Hexagonal Sm3NiAlS7 from first principles

The starting structure is Materials Project mp-1192334.

Method
VASP relaxed the atoms and the lattice in PBE, with PBE PAW potentials (Al, S, Ni_pv, Sm_3), a 520 eV cutoff, Gaussian smearing of 0.05 eV and 3×3×4 k-points along the computed cell's own vectors. The spins are collinear and spin–orbit coupling is left out, so no moment has an orbital part. An atom's moment is the part within a sphere round it, so the atoms' moments needn't add up to the cell's. In a test, such moments on V to Ni lay typically 0.2 to 0.4 μB from measured ordered moments. In a test, a search of spin orders like the one below ended with antiparallel spins for three in four known antiferromagnets, and with parallel ones for seven in eight ferromagnets.

Computing times, on virtual CPUs of a shared Intel Xeon server
Method | k-points | Work | Runs | Total CPU time
PBE (VASP) | 3×3×4 | 1 cell of 24 atoms, relaxed | 5 | 2 h
A total includes any relaxation, mostly from another method's geometry, and further runs for band edges, spin states, other properties or references, whose cells and meshes can differ.

The 4f electrons of Sm are frozen in the core, as in Sm³⁺, so no computed moment includes theirs. By Hund's rules the free ion has 0.71 μB, from spin and orbit together, and a crystal's field can lower that. The PBE formation energy is against the pure elements, each relaxed by the same method. It includes the fitted corrections of Wang et al. (2021) that the Materials Project uses: −0.503 eV for each S. In a test on known compounds, such values lay typically 0.05 eV per atom from measured enthalpies, and over 0.18 in one case of ten. It doesn't show whether the crystal is stable against other compounds.

Structure
The crystal is hexagonal (P63). Its 24-atom cell in POSCAR format:
Sm3NiAlS7
1.0
9.7343 0 0
-4.8672 8.4302 0
0 0 6.2088
Al S Ni Sm
2 14 2 6
Direct
0.3333 0.6667 0.151
0.6667 0.3333 0.651
0.0969 0.2275 0.3171
0.1305 0.9031 0.3171
0.7725 0.8695 0.3171
0.9031 0.7725 0.8171
0.8695 0.0969 0.8171
0.2275 0.1305 0.8171
0.4311 0.522 0.0028
0.0909 0.5689 0.0028
0.478 0.9091 0.0028
0.5689 0.478 0.5028
0.9091 0.4311 0.5028
0.522 0.0909 0.5028
0.3333 0.6667 0.5114
0.6667 0.3333 0.0114
0 0 0.5591
0 0 0.0591
0.1554 0.3756 0.7277
0.2202 0.8446 0.7277
0.6244 0.7798 0.7277
0.8446 0.6244 0.2277
0.7798 0.1554 0.2277
0.3756 0.2202 0.2277

Spin moments in μB, without the 4f electrons of Sm, in the same order of atoms:
PBE: 0.00 0.00 0.02 0.02 0.02 −0.02 −0.02 −0.02 0.01 0.01 0.01 −0.01 −0.01 −0.01 0.00 0.00 1.14 −1.14 −0.01 −0.01 −0.01 0.01 0.01 0.01

Results
Net spin moment of the 24-atom cell, without the 4f electrons of Sm: PBE gives 0.00 μB
Formation energy: PBE gives −1.860 eV/atom
Volume: PBE gives 21.23 Å³ per atom

In PBE the state given has antiparallel spins that cancel, and a gap at the computed k-points. Its spins started with sizes of 3 μB on Ni. The crystal was first relaxed from a start with parallel spins, and one other pattern of signs was then tried at that geometry. That lay 42 meV per atom of Ni below the first state, so it was relaxed in its turn and is the one given. The first had parallel spins, with a net moment of 4.00 μB for this cell. An order that wasn't tried may lie lower. The relaxation kept the symmetry of the atoms and their starting spins. Any distortions of under 0.02 Å were then averaged out.